Relaxed structures: Co3GeSi

In Co3GeSi, the spins of the Co atoms were started parallel, alternating in sign from one plane of Co to the next, or absent. Indices refer to the conventional cell of the ordered crystal (Cmcm). The atoms, the lattice and the sizes of the moments relaxed in each state.

Co3GeSi (Cmcm), spins ferromagnetic, relaxed in PBEsol (VASP):
{"group": "Cmcm", "cell": {"a": 2.79, "b": 11.599, "c": 7.188}, "sites": [["Co", "4c", 0, 0.0355, 0.75], ["Co", "8f", 0, 0.1643, 0.0596], ["Ge", "4b", 0, 0.5, 0], ["Si", "4c", 0, 0.2304, 0.75]]}

Co3GeSi (Cmcm), spins ferromagnetic, relaxed in r2SCAN (VASP) (doubtful):
{"group": "Cmcm", "cell": {"a": 2.786, "b": 11.741, "c": 7.232}, "sites": [["Co", "4c", 0, 0.0378, 0.25], ["Co", "8f", 0, 0.1649, 0.5587], ["Ge", "4b", 0, 0.5, 0], ["Si", "4c", 0, 0.2312, 0.25]]}

Co3GeSi (Cmcm), spins alternating (100) planes, relaxed in PBEsol (VASP):
{"group": "Cmcm", "cell": {"a": 2.802, "b": 11.604, "c": 7.136}, "sites": [["Co", "4c", 0, 0.0369, 0.25], ["Co", "8f", 0, 0.1625, 0.5597], ["Ge", "4b", 0, 0.5, 0], ["Si", "4c", 0, 0.232, 0.25]]}

Co3GeSi (Cmcm), no spin, relaxed in PBEsol (VASP):
{"group": "Cmcm", "cell": {"a": 2.802, "b": 11.602, "c": 7.134}, "sites": [["Co", "4c", 0, 0.0369, 0.25], ["Co", "8f", 0, 0.1625, 0.5598], ["Ge", "4b", 0, 0.5, 0], ["Si", "4c", 0, 0.2319, 0.25]]}

Co3GeSi (Cmcm), no spin, relaxed in r2SCAN (VASP):
{"group": "Cmcm", "cell": {"a": 2.831, "b": 11.627, "c": 7.105}, "sites": [["Co", "4c", 0, 0.0367, 0.25], ["Co", "8f", 0, 0.1611, 0.5613], ["Ge", "4b", 0, 0.5, 0], ["Si", "4c", 0, 0.2327, 0.25]]}
